Crystal record: MgTi2TaO6 (R3)

MgTi2TaO6 was built from MgV2TaO6 (R3) by replacing V by Ti.

We optimised the atoms and lattice with plane-wave r2SCAN in VASP, keeping the symmetry. We then ran RPA@r2SCAN (VASP) on the result. For comparison we relaxed it with the machine-learned potential CHGNet 0.3.0.

Computing times, on virtual CPUs of a shared Intel Xeon server
Method | k-points | One run
r2SCAN (VASP) | 8×8×8 | not given
RPA@r2SCAN (VASP) | n/a | not given
CHGNet 0.3.0 | n/a | under 1 s on 1 CPU
PBEsol+DMFT (w2dynamics) | 8×8×8 | 11 min on 8 CPUs
One run is the wall time to compute the 10-atom cell from scratch, at fixed geometry with those k-points, plus any analysis of its bands, orbitals and charges, which differs between methods. The RPA's time for a cell covers about twenty starts of its program, on the primitive cell and several k-meshes, which count as one run. DMFT's k-points and times are for primitive cells, which can have fewer atoms, and one run covers its bands and all the iterations of its loop.

The RPA's numerical error is about 5 meV per atom in a crystal with a clear gap and 15 in one without (40 in a magnetic metal), or at times three times that, so it doesn't resolve smaller differences. The density of states is a broadened average over interpolated bands, and can be 20% or more from the value at the Fermi level itself.

Property | Method and value
Formation energy (eV/atom) | r2SCAN gives −3.010, RPA@r2SCAN gives −2.917
Volume per atom (Å³) | r2SCAN gives 10.64, CHGNet 0.3.0 gives 10.81
Density of states at E_F (states/eV per atom) | r2SCAN gives 0.43

It has no band gap in r2SCAN, and the states at the Fermi level are mainly Ti d and Ta d. Dynamical mean-field theory (PBEsol+DMFT in w2dynamics; U = 4.6 eV and J = 0.57 eV on Ti d; a static U of 8 eV on O p) describes the paramagnet at 600 K. Such results depend on U and J, and some true Mott insulators stay metals. The paramagnet is a metal whose quasiparticles are damped, so its mass enhancement is rough. It has a mass enhancement of 1.7 and unscreened d moments of up to 0.7 μB. These are doubtful, since the loop parted the Ti sites' d counts by 0.5 electrons, which may be an artefact of its fixed density.

At 0 K, CHGNet 0.3.0 finds it unstable, with imaginary vibration at the zone centre (down to 51i cm⁻¹).

The crystal is trigonal, R3 (No. 146, hexagonal axes), with a = 5.162 Å, c = 13.827 Å. Its sites are O 9b (0.3580, 0.0256, 0.2274), 9b (0.0128, 0.6564, 0.0606); Mg 3a (0, 0, 0.9977); Ti 3a (0, 0, 0.3004), 3a (0, 0, 0.7961); Ta 3a (0, 0, 0.4904).